Relaxed structures: ZrTi2N2O3

In ZrTi2N2O3, one N atom in 12 (next to 4 Ti) was replaced by C or P. All runs used one cell of 48 atoms, in which the atoms and the lattice relaxed.

ZrTi2N2O3 (C2/m), relaxed in HSE06:
{"group": "C2/m", "cell": {"a": 10.143, "b": 3.912, "c": 9.942, "beta": 91.68}, "sites": [["N", "4i", 0.1973, 0.5, 0.0718], ["N", "4i", 0.2021, 0.5, 0.4083], ["O", "4i", 0.0448, 0, 0.8847], ["O", "4i", 0.0507, 0, 0.6214], ["O", "4i", 0.2454, 0.5, 0.7603], ["Ti", "4i", 0.1468, 0, 0.0449], ["Ti", "4i", 0.1961, 0, 0.7553], ["Zr", "4i", 0.1414, 0, 0.4309]]}

ZrTi2N2O3 (C2/m), relaxed in PBEsol:
{"group": "C2/m", "cell": {"a": 10.11, "b": 3.914, "c": 9.93, "beta": 91.49}, "sites": [["N", "4i", 0.1956, 0.5, 0.0714], ["N", "4i", 0.2014, 0.5, 0.4093], ["O", "4i", 0.044, 0, 0.8838], ["O", "4i", 0.0507, 0, 0.6222], ["O", "4i", 0.2454, 0.5, 0.7606], ["Ti", "4i", 0.1464, 0, 0.0458], ["Ti", "4i", 0.1969, 0, 0.7558], ["Zr", "4i", 0.1416, 0, 0.4311]]}

ZrTi2N2O3 (C2/m), relaxed in r2SCAN:
{"group": "C2/m", "cell": {"a": 10.16, "b": 3.927, "c": 9.981, "beta": 91.65}, "sites": [["N", "4i", 0.1963, 0.5, 0.0717], ["N", "4i", 0.2012, 0.5, 0.4085], ["O", "4i", 0.044, 0, 0.8841], ["O", "4i", 0.0509, 0, 0.6217], ["O", "4i", 0.2451, 0.5, 0.7605], ["Ti", "4i", 0.1461, 0, 0.0455], ["Ti", "4i", 0.1966, 0, 0.7555], ["Zr", "4i", 0.1412, 0, 0.4306]]}

ZrTi2N2O3 (C2/m), relaxed in r2SCAN+D3(BJ)-ATM:
{"group": "C2/m", "cell": {"a": 10.132, "b": 3.921, "c": 9.96, "beta": 91.66}, "sites": [["N", "4i", 0.1958, 0.5, 0.0716], ["N", "4i", 0.201, 0.5, 0.4083], ["O", "4i", 0.0436, 0, 0.8839], ["O", "4i", 0.051, 0, 0.6217], ["O", "4i", 0.2449, 0.5, 0.7608], ["Ti", "4i", 0.1459, 0, 0.0461], ["Ti", "4i", 0.1967, 0, 0.7558], ["Zr", "4i", 0.1412, 0, 0.4305]]}

C substituting for N (next to 4 Ti) in ZrTi2N2O3 (C2/m), 1 in 12, spin-polarized, relaxed in HSE06:
48
Lattice="5.0794 -5.8794 -0.0678 -5.0794 -5.8794 0.0678 0.1375 0 -9.9422" pbc="T T T"
Ti 1.632 -7.854 -9.498
Ti 1.632 -3.905 -9.498
Ti -3.503 -5.879 -9.442
N 2.129 -5.879 -9.252
N -2.926 -7.821 -9.18
N -2.926 -3.938 -9.18
O 4.754 -5.879 -8.876
O -0.303 -7.892 -8.772
O -0.303 -3.867 -8.772
O 2.685 -7.837 -7.597
O 2.685 -3.921 -7.597
Ti -1.889 -7.826 -7.478
O -2.373 -5.879 -7.509
Ti 3.185 -5.879 -7.543
Ti -1.889 -3.933 -7.478
O -0.435 -7.823 -6.164
O 4.643 -5.879 -6.243
O -0.435 -3.936 -6.164
N 2.127 -5.879 -5.915
N -2.957 -7.841 -5.848
N -2.957 -3.918 -5.848
Zr 1.507 -7.841 -5.679
Zr 1.507 -3.918 -5.679
Zr -3.57 -5.879 -5.609
Zr -1.388 -7.83 -4.264
Zr 3.685 -5.879 -4.334
Zr -1.388 -3.929 -4.264
N 3.074 -7.842 -4.11
N 3.074 -3.916 -4.11
N -2.02 -5.879 -4.043
O 0.556 -7.833 -3.767
O 0.556 -3.926 -3.767
O -4.531 -5.879 -3.701
Ti 2.018 -7.852 -2.47
Ti 2.018 -3.906 -2.47
O -2.564 -7.842 -2.359
Ti -3.1 -5.879 -2.383
O 2.516 -5.879 -2.43
O -2.564 -3.917 -2.359
O 0.477 -7.892 -1.146
O -4.626 -5.879 -1.099
O 0.477 -3.867 -1.146
N 3.074 -7.818 -0.766
N 3.074 -3.941 -0.766
C -1.87 -5.879 -0.679
Ti 3.571 -5.879 -0.509
Ti -1.417 -7.911 -0.425
Ti -1.417 -3.848 -0.425

C substituting for N (next to 4 Ti) in ZrTi2N2O3 (C2/m), 1 in 12, spin-polarized, relaxed in PBEsol:
48
Lattice="5.0597 -5.884 -0.0616 -5.0597 -5.884 0.0616 0.125 0 -9.9285" pbc="T T T"
Ti 1.602 -7.853 -9.476
Ti 1.602 -3.915 -9.476
Ti -3.492 -5.884 -9.424
N -2.947 -7.831 -9.177
N 2.088 -5.884 -9.241
N -2.947 -3.937 -9.177
O -0.309 -7.898 -8.756
O 4.726 -5.884 -8.845
O -0.309 -3.87 -8.756
O 2.667 -7.843 -7.585
O 2.667 -3.925 -7.585
Ti -1.898 -7.833 -7.472
O -2.367 -5.884 -7.504
Ti 3.157 -5.884 -7.534
Ti -1.898 -3.935 -7.472
O -0.439 -7.831 -6.165
O 4.621 -5.884 -6.236
O -0.439 -3.937 -6.165
N 2.106 -5.884 -5.893
N -2.958 -7.846 -5.834
N -2.958 -3.922 -5.834
Zr 1.5 -7.846 -5.667
Zr 1.5 -3.922 -5.667
Zr -3.557 -5.884 -5.6
Zr -1.388 -7.837 -4.261
Zr 3.669 -5.884 -4.325
Zr -1.388 -3.931 -4.261
N 3.068 -7.848 -4.113
N 3.068 -3.92 -4.113
N -2.003 -5.884 -4.045
O 0.552 -7.837 -3.756
O 0.552 -3.931 -3.756
O -4.513 -5.884 -3.696
Ti 2.017 -7.855 -2.459
Ti 2.017 -3.913 -2.459
O -2.558 -7.854 -2.355
Ti -3.07 -5.884 -2.365
O 2.508 -5.884 -2.421
O -2.558 -3.914 -2.355
O 0.463 -7.884 -1.158
O 0.463 -3.884 -1.158
O -4.623 -5.884 -1.111
N 3.078 -7.824 -0.755
N 3.078 -3.944 -0.755
C -1.878 -5.884 -0.672
Ti 3.573 -5.884 -0.514
Ti -1.424 -7.914 -0.439
Ti -1.424 -3.854 -0.439

C substituting for N (next to 4 Ti) in ZrTi2N2O3 (C2/m), 1 in 12, spin-polarized, relaxed in r2SCAN:
48
Lattice="5.0847 -5.9069 -0.0686 -5.0847 -5.9069 0.0686 0.1387 0 -9.9773" pbc="T T T"
Ti 1.626 -7.887 -9.525
Ti -3.506 -5.907 -9.464
Ti 1.626 -3.927 -9.525
N 2.12 -5.907 -9.286
N -2.941 -7.861 -9.214
N -2.941 -3.953 -9.214
O 4.767 -5.907 -8.9
O -0.298 -7.928 -8.799
O -0.298 -3.885 -8.799
O 2.695 -7.873 -7.626
Ti 3.186 -5.907 -7.574
O 2.695 -3.941 -7.626
Ti -1.897 -7.865 -7.506
O -2.373 -5.907 -7.54
Ti -1.897 -3.949 -7.506
O 4.648 -5.907 -6.265
O -0.438 -7.851 -6.187
O -0.438 -3.962 -6.187
N -2.971 -7.879 -5.868
N 2.123 -5.907 -5.935
N -2.971 -3.935 -5.868
Zr 1.509 -7.874 -5.703
Zr 1.509 -3.94 -5.703
Zr -3.571 -5.907 -5.632
Zr -1.388 -7.867 -4.275
Zr 3.694 -5.907 -4.345
Zr -1.388 -3.947 -4.275
N 3.089 -7.879 -4.128
N -2.01 -5.907 -4.058
N 3.089 -3.935 -4.128
O 0.56 -7.868 -3.779
O 0.56 -3.946 -3.779
O -4.53 -5.907 -3.711
Ti 2.027 -7.888 -2.476
Ti 2.027 -3.926 -2.476
O -2.571 -7.881 -2.364
Ti -3.093 -5.907 -2.384
O 2.516 -5.907 -2.437
O -2.571 -3.933 -2.364
O 0.471 -7.927 -1.157
O 0.471 -3.886 -1.157
O -4.642 -5.907 -1.107
N 3.089 -7.853 -0.767
N 3.089 -3.961 -0.767
C -1.872 -5.907 -0.679
Ti 3.589 -5.907 -0.521
Ti -1.421 -7.948 -0.435
Ti -1.421 -3.866 -0.435

C substituting for N (next to 4 Ti) in ZrTi2N2O3 (C2/m), 1 in 12, spin-polarized, relaxed in r2SCAN+D3(BJ)-ATM:
48
Lattice="5.0736 -5.8948 -0.0688 -5.0736 -5.8948 0.0688 0.1392 0 -9.957" pbc="T T T"
Ti 1.621 -7.872 -9.502
Ti 1.621 -3.918 -9.502
Ti -3.499 -5.895 -9.44
N 2.11 -5.895 -9.269
N -2.938 -7.845 -9.196
N -2.938 -3.944 -9.196
O 4.757 -5.895 -8.879
O -0.294 -7.91 -8.78
O -0.294 -3.879 -8.78
O 2.692 -7.858 -7.613
Ti 3.177 -5.895 -7.56
O 2.692 -3.932 -7.613
Ti -1.892 -7.849 -7.493
O -2.364 -5.895 -7.528
Ti -1.892 -3.941 -7.493
O 4.636 -5.895 -6.255
O -0.437 -7.843 -6.176
O -0.437 -3.947 -6.176
N -2.965 -7.861 -5.856
N 2.115 -5.895 -5.923
N -2.965 -3.928 -5.856
Zr 1.506 -7.861 -5.692
Zr 1.506 -3.929 -5.692
Zr -3.564 -5.895 -5.62
Zr -1.383 -7.85 -4.265
Zr 3.686 -5.895 -4.337
Zr -1.383 -3.94 -4.265
N 3.084 -7.863 -4.119
N 3.084 -3.927 -4.119
N -2.004 -5.895 -4.049
O 0.561 -7.85 -3.771
O 0.561 -3.939 -3.771
O -4.519 -5.895 -3.702
Ti 2.023 -7.871 -2.469
Ti 2.023 -3.919 -2.469
O -2.564 -7.864 -2.355
Ti -3.086 -5.895 -2.374
O 2.508 -5.895 -2.43
O -2.564 -3.925 -2.355
O 0.467 -7.915 -1.158
O 0.467 -3.875 -1.158
O -4.633 -5.895 -1.106
N 3.086 -7.837 -0.765
N 3.086 -3.953 -0.765
C -1.862 -5.895 -0.676
Ti 3.582 -5.895 -0.522
Ti -1.416 -7.933 -0.439
Ti -1.416 -3.857 -0.439

P substituting for N (next to 4 Ti) in ZrTi2N2O3 (C2/m), 1 in 12, relaxed in HSE06:
48
Lattice="5.1049 -5.9489 -0.046 -5.1138 -5.9564 0.0233 0.0724 -0.019 -9.9811" pbc="T T T"
Ti 1.652 -7.949 -9.494
Ti -3.426 -5.952 -9.5
Ti 1.61 -3.919 -9.506
N 2.083 -5.938 -9.261
N -2.907 -7.957 -9.229
N -2.898 -3.966 -9.244
O 4.695 -5.911 -8.856
O -0.287 -3.775 -8.767
O -0.272 -8.16 -8.718
O 2.635 -7.933 -7.606
O -2.458 -5.953 -7.57
Ti 3.121 -5.936 -7.561
O 2.638 -3.971 -7.583
Ti -1.984 -7.952 -7.47
Ti -1.961 -3.959 -7.484
O 4.576 -5.968 -6.259
O -0.533 -7.88 -6.17
O -0.533 -3.996 -6.17
N -3.091 -7.949 -5.914
N 2.028 -5.952 -5.939
N -3.073 -3.97 -5.909
Zr 1.437 -7.935 -5.691
Zr -3.687 -5.945 -5.703
Zr 1.417 -3.982 -5.69
Zr 3.59 -5.956 -4.375
Zr -1.489 -7.938 -4.316
Zr -1.508 -3.999 -4.258
N 3.007 -7.938 -4.185
N 2.994 -3.966 -4.153
N -2.168 -5.978 -4.141
O 0.462 -7.952 -3.767
O -4.698 -5.883 -3.8
O 0.45 -4.096 -3.77
O -2.891 -7.998 -2.574
Ti 1.976 -8.011 -2.496
Ti -3.295 -6.225 -2.544
O 2.451 -5.934 -2.478
Ti 1.95 -4.068 -2.514
O -2.595 -3.832 -2.405
O 0.549 -8.115 -1.089
O -4.58 -5.982 -1.069
O 0.536 -3.782 -1.112
P -1.521 -5.968 -0.924
N 3.122 -7.823 -0.758
N 3.118 -4.012 -0.794
Ti 3.642 -5.91 -0.431
Ti -1.314 -3.66 -0.368
Ti -1.26 -8.231 -0.291

P substituting for N (next to 4 Ti) in ZrTi2N2O3 (C2/m), 1 in 12, relaxed in r2SCAN:
48
Lattice="5.11 -5.9754 -0.045 -5.1162 -5.9806 0.0245 0.0724 -0.0173 -10.0202" pbc="T T T"
Ti 1.646 -7.981 -9.525
Ti -3.437 -5.973 -9.533
Ti 1.605 -3.936 -9.535
N -2.925 -7.985 -9.269
N 2.073 -5.965 -9.301
N -2.917 -3.984 -9.283
O 4.71 -5.937 -8.888
O -0.27 -8.195 -8.751
O -0.287 -3.788 -8.795
O 2.645 -7.964 -7.634
O -2.452 -5.976 -7.599
Ti 3.12 -5.963 -7.593
O 2.648 -3.986 -7.612
Ti -1.988 -7.984 -7.504
Ti -1.968 -3.976 -7.516
O 4.581 -6.003 -6.283
O -0.533 -7.909 -6.198
O -0.534 -4.015 -6.197
N 2.023 -5.978 -5.959
N -3.103 -7.983 -5.935
N -3.088 -3.985 -5.93
Zr 1.441 -7.968 -5.715
Zr -3.686 -5.97 -5.726
Zr 1.421 -4 -5.713
Zr 3.597 -5.981 -4.384
Zr -1.486 -7.972 -4.329
Zr -1.506 -4.016 -4.271
N 3.024 -7.973 -4.199
N -2.153 -6.004 -4.159
N 3.01 -3.982 -4.169
O 0.468 -7.977 -3.776
O -4.694 -5.89 -3.808
O 0.455 -4.118 -3.78
O -2.885 -8.031 -2.569
Ti 1.985 -8.045 -2.501
Ti -3.281 -6.237 -2.547
O 2.452 -5.963 -2.482
Ti 1.96 -4.083 -2.517
O -2.602 -3.86 -2.41
O 0.545 -8.158 -1.098
O -4.593 -6.004 -1.082
O 0.532 -3.789 -1.118
P -1.501 -5.991 -0.925
N 3.134 -7.856 -0.762
N 3.129 -4.031 -0.796
Ti 3.65 -5.937 -0.443
Ti -1.319 -3.676 -0.374
Ti -1.268 -8.262 -0.301

P substituting for N (next to 4 Ti) in ZrTi2N2O3 (C2/m), 1 in 12, relaxed in r2SCAN+D3(BJ)-ATM:
48
Lattice="5.0966 -5.9693 -0.0459 -5.1 -5.9722 0.0261 0.0749 -0.0167 -9.9938" pbc="T T T"
Ti 1.641 -7.972 -9.498
Ti -3.43 -5.966 -9.502
Ti 1.597 -3.933 -9.508
N 2.064 -5.958 -9.276
N -2.912 -3.98 -9.259
N -2.919 -7.975 -9.244
O 4.711 -5.928 -8.863
O -0.286 -3.786 -8.771
O -0.267 -8.185 -8.727
O 2.644 -7.958 -7.617
O -2.438 -5.971 -7.582
Ti 3.116 -5.954 -7.574
O 2.646 -3.984 -7.595
Ti -1.979 -7.971 -7.485
Ti -1.959 -3.968 -7.499
O 4.57 -6.004 -6.269
O -0.527 -7.892 -6.182
O -0.531 -4.01 -6.181
N -3.093 -7.974 -5.919
N 2.019 -5.97 -5.947
N -3.079 -3.978 -5.914
Zr 1.442 -7.959 -5.702
Zr -3.672 -5.962 -5.711
Zr 1.419 -3.995 -5.7
Zr 3.593 -5.974 -4.371
Zr -1.478 -7.96 -4.314
Zr -1.499 -4.012 -4.256
N 3.026 -7.965 -4.188
N 3.009 -3.978 -4.159
N -2.141 -5.995 -4.146
O 0.472 -7.969 -3.763
O -4.674 -5.865 -3.793
O 0.456 -4.119 -3.768
O -2.874 -8.021 -2.556
Ti 1.984 -8.031 -2.492
Ti -3.268 -6.227 -2.532
O 2.45 -5.959 -2.469
Ti 1.957 -4.077 -2.51
O -2.584 -3.854 -2.392
O 0.542 -8.154 -1.1
O -4.584 -5.995 -1.081
O 0.527 -3.78 -1.121
P -1.491 -5.984 -0.919
N 3.128 -7.845 -0.757
N 3.12 -4.03 -0.795
Ti 3.643 -5.93 -0.446
Ti -1.32 -3.673 -0.384
Ti -1.266 -8.252 -0.308
